Relaxed structures: HfW3Mo4N8

In HfW3Mo4N8, one N atom in 16 (site 2 of 8) was replaced by C, O or Se. All runs used one cell of 32 atoms, in which the atoms and the lattice relaxed.

C substituting for N (site 2 of 8) in HfW3Mo4N8 (Pm), 1 in 16, relaxed in r2SCAN:
32
Lattice="0 -5.7664 0 5.0416 -2.8832 -0.0071 -0.0164 2.8832 11.3743" pbc="T T T"
N 0.798 -4.335 1.308
N 0.798 -1.432 1.308
N 3.403 -5.766 1.444
N 3.381 -2.883 1.417
Hf 2.466 -4.312 2.849
W 0.049 -2.883 2.849
Hf 2.466 -1.455 2.849
W 0.047 0 2.863
N 4.213 -4.328 4.23
N 4.213 -1.439 4.23
N 1.644 -2.883 4.384
C 1.617 0 4.374
Mo 4.91 -5.766 5.703
Mo 2.646 -4.394 5.708
Mo 4.959 -2.883 5.7
Mo 2.646 -1.372 5.708
N 0.855 -4.317 7.034
N 0.855 -1.45 7.034
N 3.332 -5.766 7.245
N 3.34 -2.883 7.228
W 2.359 -4.276 8.533
Mo 0.124 -2.883 8.513
W 2.359 -1.49 8.533
Mo 0.128 0 8.507
N 4.192 -4.318 9.836
N 4.192 -1.448 9.836
N 1.642 -2.883 10.041
N 1.679 0 10.008
Mo 2.645 -4.308 11.347
W 4.893 -2.883 11.332
Mo 2.645 -1.458 11.347
W 4.876 0 11.327

C substituting for N (site 2 of 8) in HfW3Mo4N8 (Pm), 1 in 16, relaxed in PBEsol:
32
Lattice="0 -5.7206 0 4.9663 -2.8603 -0.0052 -0.012 2.8603 11.388" pbc="T T T"
N 3.351 -5.721 1.402
N 0.786 -4.295 1.352
N 3.338 -2.86 1.393
N 0.786 -1.425 1.352
Hf 2.465 -4.281 2.841
Hf 2.465 -1.44 2.841
W 0.016 -2.86 2.866
W 0.018 0 2.877
N 4.155 -4.288 4.269
N 4.155 -1.432 4.269
C 1.598 0 4.35
N 1.613 -2.86 4.362
Mo 4.877 -5.721 5.719
Mo 2.547 -4.346 5.709
Mo 4.952 -2.86 5.725
Mo 2.547 -1.374 5.709
N 0.836 -4.287 7.075
N 0.836 -1.434 7.075
N 3.286 -5.721 7.211
N 3.29 -2.86 7.199
W 2.382 -4.264 8.532
Mo 0.086 -2.86 8.532
W 2.382 -1.456 8.532
Mo 0.066 0 8.535
N 4.13 -4.29 9.885
N 4.13 -1.431 9.885
N 1.642 -2.86 10.007
N 1.655 0 9.981
Mo 2.547 -4.293 11.352
W 4.891 -2.86 11.355
Mo 2.547 -1.428 11.352
W 4.87 0 11.353

O substituting for N (site 2 of 8) in HfW3Mo4N8 (Pm), 1 in 16, relaxed in r2SCAN:
32
Lattice="0 -5.7599 0 5.0234 -2.88 0.004 0.0091 2.88 11.4129" pbc="T T T"
N 0.792 -4.32 1.294
N 0.792 -1.439 1.294
N 3.359 -2.88 1.43
N 3.377 -5.76 1.469
Hf 2.442 -4.312 2.85
W 5.022 -2.88 2.814
Hf 2.442 -1.448 2.85
W 0.039 -2.88 2.858
N 4.213 -4.296 4.26
N 4.213 -1.464 4.26
N 1.649 -2.88 4.4
O 1.703 0 4.442
Mo 4.909 -5.76 5.733
Mo 2.676 -4.215 5.771
Mo 4.904 -2.88 5.768
Mo 2.676 -1.545 5.771
N 0.885 -4.32 7.05
N 0.885 -1.44 7.05
N 3.351 -5.76 7.204
N 3.368 -2.88 7.278
Mo 0.138 -2.88 8.536
W 2.383 -4.405 8.577
W 2.383 -1.355 8.577
Mo 0.144 0 8.553
N 4.198 -4.321 9.882
N 4.198 -1.439 9.882
N 1.676 -2.88 10.01
N 1.667 0 10.101
Mo 2.646 -4.255 11.393
W 4.893 -2.88 11.384
Mo 2.646 -1.505 11.393
W 4.894 0 11.365

O substituting for N (site 2 of 8) in HfW3Mo4N8 (Pm), 1 in 16, relaxed in PBEsol:
32
Lattice="0 -5.7242 0 4.9499 -2.8621 0.0018 0.004 2.8621 11.404" pbc="T T T"
N 0.777 -4.287 1.342
N 0.777 -1.437 1.342
N 3.323 -5.724 1.429
N 3.317 -2.862 1.394
Hf 2.447 -4.286 2.843
W 4.923 -2.862 2.825
Hf 2.447 -1.439 2.843
W 0.009 -2.862 2.875
N 4.161 -4.275 4.279
N 4.161 -1.449 4.279
N 1.625 -2.862 4.365
O 1.663 0 4.397
Mo 4.882 -5.724 5.743
Mo 2.59 -4.199 5.756
Mo 4.851 -2.862 5.767
Mo 2.59 -1.525 5.756
N 0.854 -4.287 7.075
N 0.854 -1.438 7.075
N 3.286 -5.724 7.158
N 3.308 -2.862 7.229
Mo 0.063 -2.862 8.546
Mo 0.101 0 8.548
W 2.398 -4.362 8.56
W 2.398 -1.362 8.56
N 4.133 -4.295 9.908
N 4.133 -1.43 9.908
N 1.654 -2.862 9.959
N 1.647 0 10.049
Mo 2.545 -4.241 11.376
W 4.86 -2.862 11.378
Mo 2.545 -1.483 11.376
W 4.898 0 11.367

Se substituting for N (site 2 of 8) in HfW3Mo4N8 (Pm), 1 in 16, relaxed in r2SCAN:
32
Lattice="0 -5.9075 0 5.0799 -2.9538 -0.0057 -0.0135 2.9538 11.4648" pbc="T T T"
N 3.427 -2.954 1.163
N 0.791 -4.392 1.336
N 0.791 -1.515 1.336
N 3.405 -5.908 1.398
Hf 2.627 -4.344 2.735
Hf 2.627 -1.564 2.735
W 4.952 -2.954 2.759
W 0.008 -2.954 2.87
N 1.695 -2.954 4.307
N 4.241 -4.411 4.359
N 4.241 -1.496 4.359
Se 1.655 0 4.442
Mo 2.577 -4.198 5.848
Mo 0.118 -2.954 5.777
Mo 2.577 -1.709 5.848
Mo 4.816 -2.954 5.873
N 3.361 -5.908 7.1
N 0.843 -4.416 7.232
N 0.843 -1.491 7.232
N 3.361 -2.954 7.459
Mo 4.908 -5.908 8.59
W 2.51 -4.614 8.621
W 2.51 -1.294 8.621
Mo 0.17 0 8.629
N 1.673 -2.954 9.851
N 4.243 -4.452 10.026
N 4.243 -1.456 10.026
N 1.685 0 10.156
Mo 2.531 -4.271 11.388
W 0.166 -2.954 11.401
W 4.909 -2.954 11.412
Mo 2.531 -1.636 11.388

Se substituting for N (site 2 of 8) in HfW3Mo4N8 (Pm), 1 in 16, relaxed in PBEsol:
32
Lattice="0 -5.8343 0 5.0254 -2.9172 -0.008 -0.0184 2.9172 11.4716" pbc="T T T"
N 3.385 -2.917 1.199
N 0.783 -4.347 1.342
N 0.783 -1.487 1.342
N 3.382 -5.834 1.388
Hf 2.566 -4.299 2.736
W 4.933 -2.917 2.741
Hf 2.566 -1.535 2.736
W 0.01 -2.917 2.885
N 4.197 -4.346 4.334
N 4.197 -1.488 4.334
N 1.653 -2.917 4.357
Se 1.645 0 4.449
Mo 2.603 -4.178 5.849
Mo -0.009 -2.917 5.778
Mo 2.603 -1.656 5.849
Mo 4.803 -2.917 5.887
N 3.319 -5.834 7.15
N 0.831 -4.346 7.214
N 0.831 -1.488 7.214
N 3.329 -2.917 7.441
Mo 4.915 -5.834 8.593
W 2.466 -4.52 8.624
W 2.466 -1.314 8.624
Mo 0.128 0 8.629
N 1.655 -2.917 9.893
N 4.185 -4.387 10.012
N 4.185 -1.448 10.012
N 1.66 0 10.136
Mo 2.508 -4.253 11.398
W 0.093 -2.917 11.397
W 4.894 -2.917 11.419
Mo 2.508 -1.582 11.398
